Relaxed structures: CaSeO3

In CaSeO3, one O atom in 24 (site 2 of 3) was replaced by H or P. All runs used one cell of 40 atoms, in which the atoms and the lattice relaxed.

CaSeO3 (P21/c), relaxed in HSE06:
{"group": "P2_1/c", "cell": {"a": 6.462, "b": 6.8, "c": 8.19, "beta": 126.95}, "sites": [["Ca", "4e", 0.1532, 0.126, 0.3783], ["O", "4e", 0.0897, 0.6873, 0.9844], ["O", "4e", 0.2069, 0.0278, 0.9277], ["O", "4e", 0.398, 0.58, 0.8096], ["Se", "4e", 0.3507, 0.66, 0.5944]]}

CaSeO3 (P21/c), relaxed in r2SCAN+rVV10:
{"group": "P2_1/c", "cell": {"a": 6.326, "b": 6.771, "c": 8.15, "beta": 127.31}, "sites": [["Ca", "4e", 0.1481, 0.1301, 0.3735], ["O", "4e", 0.0845, 0.6842, 0.9794], ["O", "4e", 0.2148, 0.0275, 0.9333], ["O", "4e", 0.3966, 0.587, 0.8144], ["Se", "4e", 0.3585, 0.6645, 0.5997]]}

H substituting for O (site 2 of 3) in CaSeO3 (P21/c), 1 in 24, spin-polarized, relaxed in HSE06:
40
Lattice="-4.9243 -0.0028 6.5306 6.4031 6.7991 0.0071 -6.4592 6.8517 -0.0554" pbc="T T T"
O -0.628 2.132 0.092
O -0.709 8.963 0.097
O -1.733 6.634 0.452
O 4.732 6.617 0.482
Se 1.763 5.744 0.592
Se -4.616 5.646 0.7
Ca -1.611 4.257 0.79
Ca -1.614 11.109 0.756
O -3.465 2.749 1.192
O -3.556 9.706 1.182
O -5.468 6.252 2.048
O 1.006 6.265 2.007
Ca -7.342 7.704 2.434
Ca -0.904 7.684 2.457
Se -4.303 9.139 2.587
Se 2.153 9.09 2.619
O -0.79 3.226 2.79
O -0.821 10.059 2.772
O -1.818 5.55 3.164
O -1.865 12.372 3.173
O -3.157 8.096 3.302
O -3.124 1.261 3.369
O -4.133 3.603 3.666
O -4.201 10.407 3.689
Se -7.118 4.528 3.867
Se -0.67 4.509 3.874
Ca -4.087 5.965 4.029
Ca 2.35 5.92 4.091
O 0.457 7.338 4.512
O -6.005 7.398 4.491
O -1.413 3.964 5.29
O -1.467 10.766 5.281
Ca -3.354 2.629 5.682
Ca -3.387 9.373 5.699
H -9.756 7.212 5.857
Se -6.772 7.917 5.901
Se -0.3 7.89 5.917
O -3.276 7.022 6.036
O -4.3 11.553 6.322
O -4.307 4.709 6.387

H substituting for O (site 2 of 3) in CaSeO3 (P21/c), 1 in 24, spin-polarized, relaxed in PBEsol:
40
Lattice="-4.8193 -0.0032 6.4505 6.3056 6.7781 0.0358 -6.3429 6.8135 -0.0708" pbc="T T T"
O -0.602 2.119 0.12
O -0.675 8.914 0.13
O -1.78 6.598 0.467
O 4.601 6.585 0.515
Se 1.781 5.698 0.593
Se -4.48 5.571 0.66
Ca -1.574 4.24 0.802
Ca -1.567 11.063 0.768
O -3.382 2.686 1.15
O -3.485 9.653 1.141
O -5.311 6.284 1.996
O 1.027 6.251 2.027
Ca -7.206 7.673 2.358
Ca -0.882 7.657 2.414
Se 2.109 9.033 2.625
Se -4.246 9.086 2.567
O -0.712 3.2 2.748
O -0.734 10.002 2.733
O -1.783 5.526 3.081
O -1.818 12.322 3.093
O -3.063 8.073 3.325
O -3.041 1.259 3.409
O -4.091 3.607 3.628
O -4.147 10.386 3.667
Se -6.941 4.52 3.798
Se -0.601 4.511 3.831
Ca -3.986 5.94 3.981
Ca 2.347 5.901 4.098
O 0.46 7.31 4.446
O -5.901 7.351 4.402
O -1.362 3.96 5.263
O -1.408 10.735 5.259
Ca -3.283 2.614 5.605
Ca -3.307 9.32 5.623
H -9.508 7.165 5.829
Se -6.68 7.9 5.822
O -3.139 6.993 5.945
Se -0.309 7.882 5.865
O -4.22 11.487 6.235
O -4.234 4.69 6.29

H substituting for O (site 2 of 3) in CaSeO3 (P21/c), 1 in 24, spin-polarized, relaxed in r2SCAN:
40
Lattice="-4.9138 -0.0047 6.5267 6.3427 6.7993 -0.0302 -6.3931 6.8472 -0.0179" pbc="T T T"
O -0.619 2.144 0.114
O -0.692 8.971 0.118
O -1.728 6.631 0.44
O 4.671 6.616 0.428
Se 1.756 5.723 0.6
Se -4.561 5.616 0.735
Ca -1.594 4.272 0.815
Ca -1.595 11.121 0.78
O -3.405 2.711 1.189
O -3.505 9.673 1.175
O 0.973 6.239 2.016
O -5.434 6.245 2.072
Ca -7.287 7.719 2.439
Ca -0.91 7.696 2.433
Se -4.282 9.122 2.582
Se 2.114 9.074 2.576
O -0.787 3.223 2.802
O -0.816 10.051 2.782
O -1.82 5.56 3.137
O -1.865 12.38 3.138
O -3.134 8.083 3.332
O -3.105 1.251 3.404
O -4.121 3.606 3.651
O -4.181 10.41 3.675
Se -7.058 4.538 3.907
Se -0.672 4.522 3.881
Ca -4.06 5.949 4.043
Ca 2.314 5.907 4.079
O -5.948 7.416 4.479
O 0.447 7.364 4.461
O -1.45 3.988 5.295
O -1.503 10.791 5.282
Ca -3.36 2.61 5.659
Ca -3.39 9.348 5.672
H -9.706 7.207 5.922
Se -6.747 7.926 5.886
Se -0.343 7.905 5.865
O -3.266 7.014 6.043
O -4.307 11.524 6.3
O -4.309 4.691 6.366

H substituting for O (site 2 of 3) in CaSeO3 (P21/c), 1 in 24, spin-polarized, relaxed in r2SCAN+rVV10:
40
Lattice="-4.8843 -0.0062 6.5177 6.2672 6.7677 -0.0597 -6.3208 6.8192 0.006" pbc="T T T"
O -0.608 2.142 0.13
O -0.683 8.941 0.13
O -1.727 6.606 0.424
O 4.599 6.588 0.384
Se 1.745 5.683 0.602
Ca -1.574 4.266 0.83
Se -4.506 5.587 0.766
Ca -1.576 11.087 0.796
O -3.358 2.683 1.187
O -3.463 9.608 1.169
O 0.938 6.187 2.008
O -5.408 6.184 2.098
Ca -7.223 7.699 2.442
Ca -0.916 7.673 2.41
Se 2.062 9.023 2.533
Se -4.26 9.067 2.57
O -0.779 3.211 2.808
O -0.809 10.006 2.787
O -1.817 5.544 3.123
O -1.863 12.331 3.114
O -3.115 8.037 3.336
O -3.085 1.238 3.405
O -4.102 3.587 3.635
O -4.163 10.361 3.654
Se -6.981 4.533 3.932
Se -0.671 4.514 3.881
Ca -4.03 5.911 4.056
Ca 2.272 5.868 4.056
O 0.434 7.354 4.427
O -5.89 7.408 4.472
O -1.465 3.986 5.286
O -1.521 10.764 5.271
Ca -3.348 2.579 5.63
Ca -3.381 9.298 5.644
Se -0.378 7.883 5.823
H -9.585 7.159 5.934
Se -6.708 7.907 5.871
O -3.242 6.98 6.046
O -4.288 4.66 6.338
O -4.288 11.473 6.271

P substituting for O (site 2 of 3) in CaSeO3 (P21/c), 1 in 24, spin-polarized, relaxed in HSE06:
40
Lattice="-4.985 -0.0498 6.6182 6.5757 6.9332 0.0282 -6.53 6.8915 -0.0985" pbc="T T T"
O -0.687 9.008 0.147
O -1.7 6.668 0.444
O 0.704 11.334 0.366
Se 1.844 5.959 0.493
O 5.113 6.826 0.487
Ca -1.658 4.288 0.731
Ca -1.562 11.199 0.811
Se -4.742 5.539 0.925
O -3.449 2.773 1.183
O -3.614 10.037 1.248
O 1.076 6.461 1.905
O -5.553 6.191 2.279
Ca -7.407 7.687 2.505
Ca -0.886 7.753 2.477
Se -4.317 9.274 2.587
Se 2.344 9.265 2.642
O -0.82 3.258 2.786
O -0.83 10.071 2.884
O -1.803 12.421 3.088
O -1.789 5.616 3.215
O -3.171 8.173 3.185
O -3.143 1.212 3.295
O -4.035 3.637 3.671
Ca 2.442 5.953 3.771
O -4.229 10.464 3.794
Se -0.641 4.543 3.87
Se -0.715 11.38 3.927
Ca -4.08 6.069 4.066
O 0.553 7.37 4.518
O -6.053 7.435 4.573
O -1.321 4.028 5.335
O -1.512 10.895 5.336
Ca -3.341 2.891 5.79
Ca -3.381 9.493 5.831
Se -0.128 7.983 5.941
P -9.778 7.035 6.024
O -3.237 7.18 6.024
Se -6.8 7.929 6.005
O -5.614 2.251 6.447
O -4.293 4.883 6.381

P substituting for O (site 2 of 3) in CaSeO3 (P21/c), 1 in 24, spin-polarized, relaxed in PBEsol:
40
Lattice="-4.8909 -0.0592 6.554 6.444 6.8999 0.0119 -6.4035 6.8625 -0.1048" pbc="T T T"
O -0.653 8.97 0.166
O 0.683 11.291 0.224
O -1.704 6.631 0.438
Se 1.846 5.89 0.487
O 4.926 6.761 0.482
Ca -1.609 4.276 0.744
Ca -1.528 11.168 0.797
Se -4.609 5.487 0.894
O -3.38 2.719 1.144
O -3.55 9.992 1.184
O 1.078 6.43 1.913
O -5.484 6.113 2.254
Ca -7.275 7.665 2.441
Ca -0.869 7.728 2.42
Se -4.273 9.21 2.529
Se 2.247 9.202 2.6
O -0.756 3.221 2.74
O -0.749 10.039 2.815
O -1.795 12.382 3.027
O -1.773 5.584 3.109
O -3.095 8.135 3.188
O -3.077 1.235 3.363
O -4.037 3.658 3.621
O -4.21 10.425 3.744
Se -0.596 4.539 3.821
Ca 2.398 5.915 3.789
Se -7.104 4.459 3.869
Ca -4.001 6.027 4.02
O 0.525 7.326 4.441
O -5.941 7.405 4.477
O -1.302 4.025 5.302
O -1.468 10.825 5.297
Ca -3.295 2.863 5.683
Ca -3.322 9.408 5.71
O -3.115 7.117 5.936
Se -6.707 7.903 5.926
Se -0.179 7.949 5.876
P -9.52 7.046 5.998
O -4.254 4.836 6.299
O -5.483 2.208 6.454

P substituting for O (site 2 of 3) in CaSeO3 (P21/c), 1 in 24, spin-polarized, relaxed in r2SCAN:
40
Lattice="-4.9615 -0.0618 6.6077 6.4987 6.9341 -0.0191 -6.4502 6.8897 -0.0739" pbc="T T T"
O -0.663 9.021 0.154
O 0.705 11.305 0.304
O -1.687 6.674 0.415
O 5.013 6.813 0.427
Se 1.832 5.921 0.495
Ca -1.623 4.306 0.746
Ca -1.545 11.222 0.809
Se -4.669 5.507 0.953
O -3.385 2.73 1.171
O -3.559 10.006 1.219
O 1.036 6.43 1.901
O -5.535 6.144 2.295
Ca -0.886 7.77 2.437
Ca -7.333 7.707 2.489
Se -4.291 9.252 2.561
Se 2.284 9.252 2.575
O -0.805 3.251 2.783
O -0.811 10.085 2.864
O -1.804 12.443 3.061
O -1.789 5.619 3.159
O -3.139 8.161 3.209
O -3.125 1.222 3.345
O -4.042 3.651 3.638
Ca 2.396 5.943 3.766
O -4.214 10.463 3.762
Se -7.204 4.466 3.935
Se -0.636 4.558 3.858
Ca -4.046 6.043 4.064
O 0.523 7.384 4.453
O -5.977 7.459 4.538
O -1.349 4.054 5.326
O -1.528 10.901 5.32
Ca -3.334 2.854 5.73
Ca -3.365 9.447 5.765
Se -0.186 7.985 5.879
O -3.208 7.142 6.014
Se -6.756 7.94 5.969
P -9.68 7.031 6.087
O -4.295 4.841 6.353
O -5.578 2.235 6.471

P substituting for O (site 2 of 3) in CaSeO3 (P21/c), 1 in 24, spin-polarized, relaxed in r2SCAN+rVV10:
40
Lattice="-4.9219 -0.066 6.5797 6.4143 6.9152 -0.0478 -6.3656 6.8705 -0.0533" pbc="T T T"
O -0.647 9.004 0.161
O 0.699 11.271 0.236
O -1.674 6.66 0.388
O 4.906 6.792 0.388
Se 1.825 5.877 0.5
Ca -1.595 4.307 0.756
Ca -1.527 11.212 0.813
Se -4.597 5.467 0.966
O -3.333 2.689 1.168
O -3.511 9.96 1.203
O 1.015 6.386 1.897
O -5.5 6.082 2.295
Ca -0.879 7.764 2.403
Ca -7.25 7.705 2.469
Se -4.26 9.209 2.534
Se 2.226 9.21 2.532
O -0.787 3.246 2.778
O -0.783 10.074 2.85
O -1.796 12.423 3.044
O -1.778 5.607 3.119
O -3.106 8.132 3.208
O -3.1 1.229 3.375
O -4.037 3.645 3.603
O -4.193 10.425 3.73
Se -0.626 4.562 3.841
Ca 2.35 5.913 3.772
Se -7.108 4.474 3.952
Ca -4.007 6.012 4.056
O 0.5 7.379 4.406
O -5.896 7.466 4.502
O -1.357 4.067 5.301
O -1.534 10.88 5.294
Ca -3.313 2.826 5.671
Ca -3.34 9.388 5.704
Se -0.231 7.974 5.822
Se -6.697 7.933 5.927
O -3.166 7.097 5.995
P -9.558 7.022 6.123
O -4.268 4.807 6.318
O -5.53 2.22 6.471
